Relaxed structures: Nb2O5

Biaxial strain was applied to Nb2O5 in the (010) plane. Positive strain is tensile. The atoms and the rest of the lattice relaxed, so that the only stress is the imposed one.

Nb2O5 (Pmmn), -1% biaxial strain in the (010) plane, relaxed in PBEsol (VASP):
{"group": "Pmmn", "origin": 2, "cell": {"a": 3.779, "b": 13.008, "c": 3.904}, "sites": [["Nb", "4e", 0.25, 0.1046, 0.9445], ["O", "2a", 0.25, 0.25, 0.9885], ["O", "4e", 0.25, 0.1015, 0.4838], ["O", "4e", 0.25, 0.5645, 0.0027]]}

Nb2O5 (Pmmn), -2% biaxial strain in the (010) plane, relaxed in PBEsol (VASP):
{"group": "Pmmn", "origin": 2, "cell": {"a": 3.741, "b": 13.123, "c": 3.865}, "sites": [["Nb", "4e", 0.25, 0.1056, 0.9531], ["O", "2a", 0.25, 0.25, 0.9901], ["O", "4e", 0.25, 0.1021, 0.4852], ["O", "4e", 0.25, 0.5637, 0.0001]]}

Nb2O5 (Pmmn), -3% biaxial strain in the (010) plane, relaxed in PBEsol (VASP):
{"group": "Pmmn", "origin": 2, "cell": {"a": 3.703, "b": 13.248, "c": 3.825}, "sites": [["Nb", "4e", 0.25, 0.1068, 0.0358], ["O", "2a", 0.25, 0.25, 0.0077], ["O", "4e", 0.25, 0.1022, 0.512], ["O", "4e", 0.25, 0.5629, 0.0019]]}

Nb2O5 (Pmmn), -3% biaxial strain in the (010) plane, other dimensions held, relaxed in PBEsol (VASP):
{"group": "Pmmn", "origin": 2, "cell": {"a": 3.703, "b": 12.896, "c": 3.825}, "sites": [["Nb", "4e", 0.25, 0.105, 0.9493], ["O", "2a", 0.25, 0.25, 0.9892], ["O", "4e", 0.25, 0.1004, 0.4781], ["O", "4e", 0.25, 0.564, 0.0002]]}
